Relaxed structures: Fe2GaSi

In Fe2GaSi, one Si atom in 8 was replaced by Zn, As or In. All runs used one cell of 32 atoms, in which the atoms and the lattice relaxed.

Zn substituting for Si in Fe2GaSi (P4/mmm), 1 in 8, spin-polarized, relaxed in r2SCAN (doubtful):
{"group": "I4/mmm", "cell": {"a": 7.895, "c": 11.416}, "sites": [["Fe", "16n", 0, 0.2507, 0.3827], ["Fe", "16n", 0, 0.2538, 0.1173], ["Ga", "4d", 0, 0.5, 0.25], ["Ga", "4e", 0, 0, 0.2491], ["Ga", "8f", 0.25, 0.25, 0.25], ["Si", "2b", 0, 0, 0.5], ["Si", "4c", 0, 0.5, 0], ["Si", "8h", 0.2475, 0.2475, 0.5], ["Zn", "2a", 0, 0, 0]]}

Zn substituting for Si in Fe2GaSi (P4/mmm), 1 in 8, spin-polarized, relaxed in PBEsol:
{"group": "I4/mmm", "cell": {"a": 7.871, "c": 11.312}, "sites": [["Fe", "16n", 0, 0.2485, 0.3836], ["Fe", "16n", 0, 0.2565, 0.1187], ["Ga", "4d", 0, 0.5, 0.25], ["Ga", "4e", 0, 0, 0.2466], ["Ga", "8f", 0.25, 0.25, 0.25], ["Si", "2b", 0, 0, 0.5], ["Si", "4c", 0, 0.5, 0], ["Si", "8h", 0.2484, 0.2484, 0], ["Zn", "2a", 0, 0, 0]]}

As substituting for Si in Fe2GaSi (P4/mmm), 1 in 8, spin-polarized, relaxed in r2SCAN:
{"group": "I4/mmm", "cell": {"a": 7.86, "c": 11.352}, "sites": [["As", "2a", 0, 0, 0], ["Fe", "16n", 0, 0.2499, 0.1162], ["Fe", "16n", 0, 0.2505, 0.3828], ["Ga", "4d", 0, 0.5, 0.25], ["Ga", "4e", 0, 0, 0.2535], ["Ga", "8f", 0.25, 0.25, 0.25], ["Si", "2b", 0, 0, 0.5], ["Si", "4c", 0, 0.5, 0], ["Si", "8h", 0.2453, 0.2453, 0.5]]}

As substituting for Si in Fe2GaSi (P4/mmm), 1 in 8, spin-polarized, relaxed in PBEsol:
{"group": "I4/mmm", "cell": {"a": 7.854, "c": 11.35}, "sites": [["As", "2a", 0, 0, 0], ["Fe", "16n", 0, 0.2498, 0.1163], ["Fe", "16n", 0, 0.2507, 0.3827], ["Ga", "4d", 0, 0.5, 0.25], ["Ga", "4e", 0, 0, 0.2532], ["Ga", "8f", 0.25, 0.25, 0.25], ["Si", "2b", 0, 0, 0.5], ["Si", "4c", 0, 0.5, 0], ["Si", "8h", 0.2456, 0.2456, 0.5]]}

In substituting for Si in Fe2GaSi (P4/mmm), 1 in 8, spin-polarized, relaxed in r2SCAN (doubtful):
{"group": "I4/mmm", "cell": {"a": 8.057, "c": 11.337}, "sites": [["Fe", "16n", 0, 0.2459, 0.3877], ["Fe", "16n", 0, 0.2649, 0.1227], ["Ga", "4d", 0, 0.5, 0.25], ["Ga", "4e", 0, 0, 0.2491], ["Ga", "8f", 0.25, 0.25, 0.25], ["In", "2a", 0, 0, 0], ["Si", "2b", 0, 0, 0.5], ["Si", "4c", 0, 0.5, 0], ["Si", "8h", 0.2457, 0.2457, 0]]}

In substituting for Si in Fe2GaSi (P4/mmm), 1 in 8, spin-polarized, relaxed in PBEsol:
{"group": "I4/mmm", "cell": {"a": 7.936, "c": 11.345}, "sites": [["Fe", "16n", 0, 0.2479, 0.3835], ["Fe", "16n", 0, 0.2624, 0.1209], ["Ga", "4d", 0, 0.5, 0.25], ["Ga", "4e", 0, 0, 0.2496], ["Ga", "8f", 0.25, 0.25, 0.25], ["In", "2a", 0, 0, 0], ["Si", "2b", 0, 0, 0.5], ["Si", "4c", 0, 0.5, 0], ["Si", "8h", 0.248, 0.248, 0.5]]}
